Relaxed structures: PtPdTe2Se2

In PtPdTe2Se2, one Te atom in 8 was replaced by Cl or Bi. All runs used one cell of 24 atoms, in which the atoms and the lattice relaxed.

PtPdTe2Se2 (P21/c), relaxed in r2SCAN+SOC (our DFT code):
{"group": "P2_1/c", "cell": {"a": 6.45, "b": 6.402, "c": 6.464, "beta": 94.71}, "sites": [["Pd", "2d", 0.5, 0, 0.5], ["Pt", "2a", 0, 0, 0], ["Se", "4e", 0.3588, 0.1389, 0.1382], ["Te", "4e", 0.1399, 0.6264, 0.1392]]}

PtPdTe2Se2 (P21/c), relaxed in SCAN+rVV10 (VASP):
{"group": "P2_1/c", "cell": {"a": 6.373, "b": 6.321, "c": 6.399, "beta": 94.49}, "sites": [["Pd", "2d", 0.5, 0, 0.5], ["Pt", "2a", 0, 0, 0], ["Se", "4e", 0.3578, 0.1401, 0.1395], ["Te", "4e", 0.1415, 0.6286, 0.1415]]}

Cl substituting for Te in PtPdTe2Se2 (P21/c), 1 in 8, relaxed in r2SCAN (our DFT code):
24
Lattice="6.1936 0.0507 6.1431 -6.3665 6.3561 0.3312 -6.4255 -6.4136 0.2887" pbc="T T T"
Pd -3.238 -3.225 0.21
Pt -6.381 0.024 0.322
Se -4.103 0.913 1.044
Cl -5.442 -2.12 1.215
Te -5.531 3.902 1.156
Se -10.529 0.842 1.404
Te -0.9 0.827 2.358
Se -2.295 4.102 2.429
Se -2.459 -2.376 2.492
Te -7.386 0.766 2.7
Pd 3.073 0.006 3.092
Pt -0.067 3.195 3.28
Pd -3.266 0 3.352
Pt -6.519 3.16 3.521
Te 0.73 -0.811 4.078
Se -4.198 -4.049 4.246
Te -5.638 -0.828 4.352
Se -4.263 2.263 4.373
Se 3.906 -0.909 5.384
Te -1.067 -4.013 5.579
Te -1.127 2.377 5.584
Se -2.474 -0.868 5.683
Pt -0.179 6.342 6.448
Pd -3.402 -3.189 6.564

Cl substituting for Te in PtPdTe2Se2 (P21/c), 1 in 8, relaxed in PBEsol (our DFT code):
24
Lattice="6.1521 0.0746 6.0814 -6.2923 6.278 0.3215 -6.3749 -6.3578 0.253" pbc="T T T"
Pd -3.233 -3.17 0.188
Pt -6.313 -0.022 0.303
Se -4.038 0.862 1.011
Te -5.459 3.865 1.124
Cl -5.427 -2.179 1.24
Se -10.37 0.801 1.299
Te -0.896 0.82 2.324
Se -2.34 4.035 2.438
Se -2.446 -2.331 2.464
Te -7.309 0.781 2.625
Pd 3.063 0.023 3.044
Pd -3.223 0.01 3.316
Pt -6.425 -3.177 3.448
Pt -6.427 3.135 3.461
Te 0.77 -0.807 4.049
Se -4.137 -4.021 4.153
Te -5.556 -0.826 4.285
Se -4.147 2.282 4.277
Se 3.867 -0.865 5.34
Te -1.056 -3.95 5.492
Te -1.106 2.356 5.481
Se -2.469 -0.835 5.663
Pt -0.138 6.305 6.38
Pd -3.365 -3.156 6.467

Cl substituting for Te in PtPdTe2Se2 (P21/c), 1 in 8, relaxed in r2SCAN+SOC (our DFT code):
24
Lattice="6.1842 0.0528 6.1285 -6.3748 6.3569 0.3507 -6.4324 -6.4128 0.3028" pbc="T T T"
Pd -3.24 -3.221 0.214
Pt -6.385 0.017 0.337
Se -4.115 0.913 1.06
Cl -5.455 -2.113 1.24
Te -5.535 3.907 1.174
Se -10.552 0.849 1.437
Te -0.914 0.827 2.36
Se -2.302 4.106 2.433
Se -2.457 -2.374 2.49
Te -7.404 0.774 2.713
Pd 3.069 0.009 3.087
Pt -0.08 3.194 3.278
Pd -3.278 -0.002 3.363
Pt -6.529 3.164 3.539
Te 0.728 -0.815 4.083
Se -4.225 -4.046 4.255
Te -5.654 -0.83 4.375
Se -4.281 2.267 4.389
Se 3.902 -0.903 5.377
Te -1.087 -4.014 5.575
Te -1.145 2.373 5.583
Se -2.485 -0.869 5.691
Pt -0.196 6.346 6.457
Pd -3.425 -3.186 6.572

Cl substituting for Te in PtPdTe2Se2 (P21/c), 1 in 8, relaxed in SCAN+rVV10 (VASP):
24
Lattice="6.1186 0.0395 6.0765 -6.304 6.2857 0.3314 -6.3551 -6.3361 0.3041" pbc="T T T"
Pd -3.189 -3.185 0.204
Pt -6.317 0.023 0.327
Se -4.077 0.909 1.061
Cl -5.394 -2.107 1.208
Te -5.458 3.881 1.17
Se -10.445 0.862 1.44
Te -0.912 0.828 2.316
Se -2.402 -2.328 2.448
Se -2.269 4.068 2.393
Te -7.328 0.776 2.669
Pd 3.034 -0.001 3.063
Pd -3.235 -0.005 3.325
Pt -0.09 3.146 3.26
Pt -6.443 3.13 3.496
Te 0.733 -0.819 4.062
Se -4.189 -4.02 4.245
Te -5.573 -0.837 4.343
Se -4.229 2.225 4.342
Se 3.869 -0.905 5.317
Te -1.081 -3.991 5.51
Te -1.133 2.33 5.519
Se -2.44 -0.876 5.618
Pt -0.187 6.263 6.386
Pd -3.378 -3.159 6.52

Bi substituting for Te in PtPdTe2Se2 (P21/c), 1 in 8, relaxed in r2SCAN (our DFT code):
24
Lattice="6.2107 -0.0532 6.1359 -6.4764 6.4494 0.3175 -6.4064 -6.381 0.3575" pbc="T T T"
Pt -0.015 -0.01 0.003
Se -4.169 0.923 1.119
Bi -5.537 -2.394 1.205
Te -5.567 4.077 1.202
Se -10.611 0.991 1.453
Se -2.383 -2.316 2.443
Te -0.997 0.809 2.378
Se -2.384 4.106 2.435
Te -7.423 0.81 2.707
Pd 3.095 -0.023 3.072
Pt -0.152 3.19 3.275
Pd -3.341 -0.01 3.401
Pt -6.577 3.222 3.553
Te 0.744 -0.818 4.107
Se -4.298 2.318 4.344
Se -4.276 -4.072 4.354
Te -5.694 -0.784 4.437
Se 3.899 -0.95 5.368
Te -1.098 -4.055 5.616
Se -2.488 -0.921 5.679
Te -1.07 2.425 5.657
Pd 2.964 3.167 6.283
Pt -0.237 0.019 6.458
Pd -3.425 3.187 6.603

Bi substituting for Te in PtPdTe2Se2 (P21/c), 1 in 8, relaxed in PBEsol (our DFT code):
24
Lattice="6.1514 -0.0518 6.0863 -6.3969 6.3798 0.298 -6.3369 -6.3218 0.3453" pbc="T T T"
Pt -0.012 -0.011 0.003
Se -4.094 0.913 1.079
Bi -5.476 -2.364 1.185
Te -5.476 4.046 1.195
Se -10.455 0.961 1.396
Te -0.994 0.807 2.339
Se -2.373 -2.297 2.439
Se -2.385 4.064 2.429
Te -7.344 0.806 2.66
Pd 3.068 -0.025 3.047
Pt -0.149 3.155 3.241
Pd -3.295 -0.018 3.358
Pt -6.491 3.185 3.502
Te 0.753 -0.818 4.073
Se -4.195 -4.039 4.275
Se -4.215 2.28 4.273
Te -5.606 -0.795 4.394
Se 3.841 -0.935 5.344
Te -1.086 -4.026 5.548
Se -2.478 -0.917 5.638
Te -1.052 2.395 5.591
Pd 2.943 3.13 6.221
Pt -0.227 0.022 6.39
Pd -3.368 3.146 6.53

Bi substituting for Te in PtPdTe2Se2 (P21/c), 1 in 8, relaxed in r2SCAN+SOC (our DFT code):
24
Lattice="6.2044 -0.0522 6.1301 -6.4779 6.4519 0.3265 -6.4089 -6.3844 0.3651" pbc="T T T"
Pt -0.013 -0.01 0.003
Se -4.176 0.923 1.123
Bi -5.543 -2.391 1.213
Te -5.566 4.081 1.213
Se -10.615 0.982 1.467
Se -2.378 -2.316 2.448
Te -0.999 0.812 2.376
Se -2.382 4.111 2.436
Te -7.431 0.815 2.715
Pd 3.092 -0.026 3.071
Pt -0.157 3.19 3.279
Pd -3.345 -0.007 3.406
Pt -6.583 3.225 3.563
Te 0.74 -0.818 4.107
Se -4.287 -4.074 4.362
Te -5.698 -0.788 4.45
Se -4.314 2.316 4.355
Se 3.901 -0.951 5.367
Te -1.109 -4.061 5.613
Se -2.494 -0.916 5.684
Te -1.085 2.424 5.654
Pd 2.957 3.169 6.281
Pt -0.247 0.025 6.459
Pd -3.435 3.186 6.613

Bi substituting for Te in PtPdTe2Se2 (P21/c), 1 in 8, relaxed in SCAN+rVV10 (VASP):
24
Lattice="6.1469 -0.0539 6.0793 -6.4033 6.3759 0.3065 -6.3345 -6.3089 0.3494" pbc="T T T"
Pt -0.009 -0.01 0.002
Se -4.137 0.931 1.118
Bi -5.492 -2.358 1.184
Te -5.484 4.053 1.208
Se -10.483 0.96 1.429
Te -0.997 0.813 2.333
Se -2.331 -2.28 2.409
Se -2.353 4.067 2.402
Te -7.347 0.822 2.66
Pd 3.067 -0.027 3.044
Pt -0.153 3.148 3.246
Pd -3.303 -0.004 3.365
Pt -6.495 3.189 3.512
Te 0.75 -0.817 4.077
Se -4.231 -4.033 4.313
Se -4.257 2.278 4.31
Te -5.614 -0.799 4.405
Se 3.876 -0.946 5.311
Te -1.093 -4.031 5.539
Se -2.449 -0.917 5.604
Te -1.065 2.38 5.581
Pd 2.936 3.131 6.222
Pt -0.234 0.03 6.389
Pd -3.375 3.142 6.54

Bi substituting for Te in PtPdTe2Se2 (P21/c), 1 in 8, relaxed in HSE06 (our DFT code):
24
Lattice="6.1376 -0.0816 6.0636 -6.508 6.4965 0.3935 -6.3069 -6.2922 0.3592" pbc="T T T"
Pt -0.013 -0.009 0.002
Bi -5.481 -2.322 1.229
Se -4.17 0.983 1.178
Te -5.599 4.125 1.249
Se -10.579 1.132 1.537
Se -2.34 -2.31 2.402
Te -0.996 0.808 2.388
Se -2.403 4.088 2.426
Te -7.398 0.861 2.746
Pd 3.053 -0.034 3.028
Pt -0.203 3.194 3.287
Pd -3.341 0.043 3.401
Pt -6.596 3.301 3.59
Te 0.708 -0.767 4.073
Se -4.252 -3.959 4.38
Te -5.685 -0.675 4.436
Se -4.346 2.432 4.376
Se 3.854 -0.968 5.282
Te -1.087 -4.012 5.554
Se -2.495 -0.879 5.634
Te -1.126 2.466 5.657
Pd 2.878 3.155 6.259
Pt -0.279 0.061 6.424
Pd -3.481 3.26 6.604
